Relaxed structures: Co3S4

In Co3S4, every S atom was replaced by Se or Te. Each began in the structure of Co3S4, and the atoms and the lattice relaxed within its symmetry.

Co3Se4 (Fd-3m), held on the lattice of Co3S4, relaxed in PBE (VASP):
{"group": "Fd-3m", "origin": 2, "cell": {"a": 9.288}, "sites": [["Co", "8b", 0.125, 0.125, 0.625], ["Co", "16c", 0, 0, 0], ["Se", "32e", 0.0062, 0.0062, 0.2438]]}
